Relaxed structures: In3AlN4

One point defect at a time was put into In3AlN4: Al vacancy (site 1 of 2); In vacancy (site 6 of 6). The perfect cell has 32 atoms. Its lattice was held, and the atoms relaxed.

In3AlN4 (Pm), relaxed in HSE06:
{"group": "Pm", "cell": {"a": 5.535, "b": 3.415, "c": 11.905, "beta": 90.13}, "sites": [["Al", "1a", 0.0022, 0, 0.4076], ["Al", "1b", 0.0023, 0.5, 0.1776], ["In", "1a", 0.001, 0, 0.9282], ["In", "1a", 0.4999, 0, 0.092], ["In", "1a", 0.5008, 0, 0.5743], ["In", "1b", 0.5005, 0.5, 0.3328], ["In", "1b", 0.5019, 0.5, 0.8331], ["In", "1b", 0.9994, 0.5, 0.6568], ["N", "1a", 0.3443, 0, 0.4113], ["N", "1a", 0.3867, 0, 0.9222], ["N", "1a", 0.8882, 0, 0.5586], ["N", "1a", 0.895, 0, 0.1076], ["N", "1b", 0.3434, 0.5, 0.1691], ["N", "1b", 0.3853, 0.5, 0.664], ["N", "1b", 0.8892, 0.5, 0.8316], ["N", "1b", 0.8999, 0.5, 0.3332]]}

In3AlN4 (Pm), relaxed in r2SCAN+D3(BJ):
{"group": "Pm", "cell": {"a": 5.536, "b": 3.406, "c": 11.907, "beta": 90.2}, "sites": [["Al", "1a", 0.0021, 0, 0.407], ["Al", "1b", 0.0025, 0.5, 0.1778], ["In", "1a", 0.0006, 0, 0.9289], ["In", "1a", 0.5008, 0, 0.5738], ["In", "1a", 0.501, 0, 0.0924], ["In", "1b", 0.5016, 0.5, 0.833], ["In", "1b", 0.502, 0.5, 0.3328], ["In", "1b", 0.9985, 0.5, 0.6567], ["N", "1a", 0.3429, 0, 0.411], ["N", "1a", 0.3864, 0, 0.9227], ["N", "1a", 0.8881, 0, 0.5574], ["N", "1a", 0.896, 0, 0.1086], ["N", "1b", 0.3422, 0.5, 0.1693], ["N", "1b", 0.3846, 0.5, 0.6641], ["N", "1b", 0.8893, 0.5, 0.8315], ["N", "1b", 0.9012, 0.5, 0.333]]}

A neutral Al vacancy (site 1 of 2) in In3AlN4 (Pm), 32-atom cell, spin-polarized, relaxed in HSE06:
31
Lattice="5.5355 3.4147 0.0065 -5.5355 3.4147 -0.0065 0.014 -3.4147 11.9053" pbc="T T T"
In 0.015 0 0.802
N -3.397 3.415 0.922
In 0.032 3.415 0.904
N 2.161 3.415 0.957
In -2.726 1.72 1.963
N -0.595 1.679 1.974
In 2.81 1.695 1.97
N -0.595 5.15 1.974
In 0.062 1.645 4.006
N -3.362 1.716 3.975
N 2.173 1.699 3.982
In 0.062 5.185 4.006
N -0.713 3.415 4.833
In 2.848 3.415 4.989
In -2.804 3.415 5.094
N -0.551 0 5.221
Al 0 0 7.048
N 1.904 0 7.019
N 2.196 3.415 6.968
In -2.788 1.737 7.996
In 2.747 1.678 8.003
N -0.682 -1.39 8.114
N -0.682 1.39 8.114
Al -0.012 -1.662 9.857
N -3.666 1.709 9.929
Al -0.012 1.662 9.857
N 1.87 1.705 9.936
N 4.934 0 10.616
In -2.754 0 10.806
N -0.582 0 10.761
In 2.76 0 10.834

A neutral Al vacancy (site 1 of 2) in In3AlN4 (Pm), 32-atom cell, spin-polarized, relaxed in PBEsol:
31
Lattice="5.5467 3.414 0.0084 -5.5467 3.414 -0.0084 0.018 -3.414 11.9092" pbc="T T T"
In 0.026 0 0.81
N -3.392 3.414 0.909
In 0.036 3.414 0.901
N 2.169 3.414 0.943
In -2.726 1.718 1.97
N -0.592 1.68 1.976
In 2.821 1.696 1.978
N -0.592 5.148 1.976
N -3.381 1.721 3.969
In 0.044 1.673 4.042
N 2.166 1.693 3.977
In 0.044 5.155 4.042
N -0.673 3.414 4.935
In 2.816 3.414 5.015
In -2.754 3.414 5.086
N -0.581 0 5.223
Al -0.01 0 7.042
N 1.897 0 7.005
N 2.12 3.414 6.971
In -2.796 1.724 7.962
In 2.75 1.69 7.971
N -0.684 -1.398 8.122
N -0.684 1.398 8.122
Al 0.003 -1.68 9.856
N -3.658 1.709 9.921
Al 0.003 1.68 9.856
N 1.889 1.705 9.929
N -0.581 3.414 10.616
N -0.565 0 10.74
In -2.738 0 10.795
In 2.79 0 10.821

A neutral Al vacancy (site 1 of 2) in In3AlN4 (Pm), 32-atom cell, spin-polarized, relaxed in r2SCAN:
31
Lattice="5.555 3.4165 0.0081 -5.555 3.4165 -0.0081 0.0173 -3.4165 11.9397" pbc="T T T"
In 0.017 0 0.805
N -3.407 3.416 0.915
In 0.033 3.416 0.9
N 2.169 3.416 0.953
In -2.734 1.721 1.97
N -0.596 1.681 1.983
In 2.821 1.695 1.978
N -0.596 5.152 1.983
N -3.378 1.721 3.984
In 0.057 1.65 4.03
N 2.177 1.696 3.992
In 0.057 5.183 4.03
N -0.705 3.416 4.881
In 2.845 3.416 5.011
In -2.798 3.416 5.113
N -0.564 0 5.25
N 1.898 0 7.037
N 2.185 3.416 6.992
Al -0.003 0 7.068
In -2.792 1.739 8.01
In 2.763 1.678 8.018
N -0.676 -1.398 8.138
N -0.676 1.398 8.138
Al -0.003 -1.672 9.881
Al -0.003 1.672 9.881
N -3.678 1.71 9.951
N 1.877 1.707 9.959
N 4.963 0 10.642
In -2.754 0 10.831
N -0.573 0 10.774
In 2.78 0 10.86

A neutral Al vacancy (site 1 of 2) in In3AlN4 (Pm), 32-atom cell, spin-polarized, relaxed in r2SCAN+D3(BJ):
31
Lattice="5.5357 3.4057 0.0096 -5.5357 3.4057 -0.0096 0.0207 -3.4057 11.9067" pbc="T T T"
In 0.018 0 0.801
N -3.393 3.406 0.909
In 0.034 3.406 0.895
N 2.165 3.406 0.949
In -2.723 1.716 1.964
N -0.589 1.677 1.979
In 2.813 1.689 1.974
N -0.589 5.135 1.979
In 0.058 1.645 4.022
N -3.362 1.719 3.972
N 2.174 1.687 3.982
In 0.058 5.167 4.022
N -0.688 3.406 4.888
In 2.829 3.406 5.001
In -2.777 3.406 5.101
N -0.567 0 5.237
Al -0.003 0 7.046
N 1.891 0 7.017
N 2.156 3.406 6.975
In -2.784 1.733 7.984
In 2.752 1.673 7.994
N -0.673 -1.398 8.112
N -0.673 1.398 8.112
Al -0.001 -1.669 9.852
N -3.663 1.704 9.922
Al -0.001 1.669 9.852
N 1.873 1.702 9.932
N -0.586 3.406 10.603
N -0.566 0 10.74
In -2.739 0 10.797
In 2.774 0 10.829

A neutral In vacancy (site 6 of 6) in In3AlN4 (Pm), 32-atom cell, spin-polarized, relaxed in HSE06:
31
Lattice="5.5355 3.4147 0.0065 -5.5355 3.4147 -0.0065 0.014 -3.4147 11.9053" pbc="T T T"
In 0.021 0 0.759
In 0.01 3.415 0.818
N 2.146 3.415 0.971
N -3.442 3.415 1.113
In -2.698 1.666 2.008
N -0.57 1.694 1.967
In 2.838 1.748 2.015
N -0.57 5.136 1.967
N -3.374 1.705 4.007
N 2.161 1.709 4.013
In 0.024 1.703 4.066
In 0.024 5.127 4.066
In -2.744 3.415 5.084
In 2.786 3.415 5.105
N -0.603 0 5.234
N -0.596 3.415 5.219
Al 0.014 0 7.046
N 1.909 0 7.01
Al -0.005 3.415 7.033
N 1.893 3.415 7.032
N -0.585 -1.714 7.909
N -0.585 1.714 7.909
In -2.788 1.7 7.986
In 2.747 1.715 7.993
Al -0.03 -1.725 9.756
Al -0.03 1.725 9.756
N 1.832 -1.608 9.899
N 1.832 1.608 9.899
N -0.389 0 10.577
N -0.597 3.415 10.588
In 2.779 0 10.875

A neutral In vacancy (site 6 of 6) in In3AlN4 (Pm), 32-atom cell, spin-polarized, relaxed in PBEsol:
31
Lattice="5.5467 3.414 0.0084 -5.5467 3.414 -0.0084 0.018 -3.414 11.9092" pbc="T T T"
In 0.077 0 0.773
In -0.037 3.414 0.816
N -3.39 3.414 0.992
N 2.11 3.414 0.979
In -2.728 1.697 1.977
N -0.586 1.684 1.977
In 2.819 1.717 1.986
N -0.586 5.144 1.977
N -3.385 1.708 4.004
N 2.162 1.706 4.012
In 0.019 1.702 4.06
In 0.019 5.126 4.06
In -2.746 3.414 5.087
In 2.804 3.414 5.095
N -0.595 0 5.249
N -0.596 3.414 5.231
N 1.921 0 7.034
Al -0.001 3.414 7.047
N 1.903 3.414 7.029
Al 0.017 0 7.065
N -0.57 -1.713 7.919
N -0.57 1.713 7.919
In -2.772 1.689 7.998
In 2.775 1.725 8.006
Al -0.031 -1.725 9.781
Al -0.031 1.725 9.781
N 1.843 -1.608 9.899
N 1.843 1.608 9.899
N -0.401 0 10.588
N 4.952 0 10.612
In 2.789 0 10.893

A neutral In vacancy (site 6 of 6) in In3AlN4 (Pm), 32-atom cell, spin-polarized, relaxed in r2SCAN:
31
Lattice="5.555 3.4165 0.0081 -5.555 3.4165 -0.0081 0.0173 -3.4165 11.9397" pbc="T T T"
In 0.037 0 0.755
In -0.007 3.416 0.814
N 2.138 3.416 0.971
N -3.438 3.416 1.079
In -2.712 1.673 2.004
N -0.573 1.689 1.975
In 2.843 1.744 2.012
N -0.573 5.144 1.975
N -3.387 1.709 4.014
N 2.168 1.708 4.023
In 0.022 1.704 4.076
In 0.022 5.129 4.076
In -2.752 3.416 5.105
In 2.801 3.416 5.12
N -0.596 3.416 5.248
N -0.601 0 5.263
N 1.913 0 7.041
Al 0.017 0 7.072
Al -0.002 3.416 7.059
N 1.896 3.416 7.051
N -0.574 -1.715 7.936
N -0.574 1.715 7.936
In -2.787 1.696 8.016
In 2.768 1.72 8.024
Al -0.027 -1.727 9.787
Al -0.027 1.727 9.787
N 1.838 -1.613 9.931
N 1.838 1.613 9.931
N -0.397 0 10.601
N -0.593 3.416 10.61
In 2.795 0 10.91

A neutral In vacancy (site 6 of 6) in In3AlN4 (Pm), 32-atom cell, spin-polarized, relaxed in r2SCAN+D3(BJ):
31
Lattice="5.5357 3.4057 0.0096 -5.5357 3.4057 -0.0096 0.0207 -3.4057 11.9067" pbc="T T T"
In 0.046 0 0.746
In -0.014 3.406 0.807
N 2.125 3.406 0.97
N -3.413 3.406 1.054
In -2.701 1.668 1.995
N -0.566 1.681 1.968
In 2.835 1.738 2.004
N -0.566 5.131 1.968
N -3.372 1.705 4.001
N 2.164 1.701 4.011
In 0.023 1.698 4.063
In 0.023 5.114 4.063
In -2.74 3.406 5.095
In 2.794 3.406 5.106
N -0.595 0 5.25
N -0.59 3.406 5.233
N 1.91 0 7.03
Al -0.001 3.406 7.04
N 1.891 3.406 7.033
Al 0.019 0 7.055
N -0.57 -1.709 7.914
N -0.57 1.709 7.914
In -2.774 1.688 7.999
In 2.762 1.718 8.008
Al -0.029 -1.722 9.761
Al -0.029 1.722 9.761
N 1.833 -1.616 9.913
N 1.833 1.616 9.913
N -0.405 0 10.568
N -0.592 3.406 10.579
In 2.787 0 10.883
